Relaxed structures: Pd4Al3Ge

In Pd4Al3Ge, one Ge atom in 4 was replaced by Si or Sb. All runs used one cell of 32 atoms, in which the atoms and the lattice relaxed.

Pd4Al3Ge (R3), relaxed in PBE (VASP):
{"group": "R3", "cell": {"a": 6.987, "c": 8.501}, "sites": [["Al", "9b", 0.0417, 0.2671, 0.1158], ["Ge", "3a", 0, 0, 0.6551], ["Pd", "3a", 0, 0, 0.3519], ["Pd", "9b", 0.0995, 0.6953, 0.5487]]}

Si substituting for Ge in Pd4Al3Ge (R3), 1 in 4, relaxed in PBE (VASP):
{"group": "R3", "cell": {"a": 13.956, "c": 8.465}, "sites": [["Al", "9b", 0.0534, 0.8539, 0.4506], ["Al", "9b", 0.054, 0.354, 0.4495], ["Al", "9b", 0.1326, 0.1119, 0.1156], ["Al", "9b", 0.1454, 0.699, 0.4486], ["Ge", "9b", 0.166, 0.3335, 0.9888], ["Pd", "3a", 0, 0, 0.3573], ["Pd", "9b", 0.0143, 0.129, 0.8772], ["Pd", "9b", 0.0151, 0.6317, 0.8819], ["Pd", "9b", 0.0358, 0.2168, 0.215], ["Pd", "9b", 0.167, 0.3346, 0.6852], ["Pd", "9b", 0.1835, 0.4682, 0.2174], ["Si", "3a", 0, 0, 0.6552]]}

Sb substituting for Ge in Pd4Al3Ge (R3), 1 in 4, relaxed in PBE (VASP):
{"group": "R3", "cell": {"a": 14.035, "c": 8.572}, "sites": [["Al", "9b", 0.0531, 0.3536, 0.4486], ["Al", "9b", 0.0558, 0.8534, 0.4451], ["Al", "9b", 0.1357, 0.1148, 0.1164], ["Al", "9b", 0.1446, 0.7006, 0.4519], ["Ge", "9b", 0.1659, 0.8322, 0.9873], ["Pd", "3a", 0, 0, 0.341], ["Pd", "9b", 0.0012, 0.5007, 0.3514], ["Pd", "9b", 0.0131, 0.6302, 0.8821], ["Pd", "9b", 0.0142, 0.1348, 0.8895], ["Pd", "9b", 0.035, 0.2164, 0.2157], ["Pd", "9b", 0.1792, 0.4613, 0.2141], ["Sb", "3a", 0, 0, 0.6549]]}
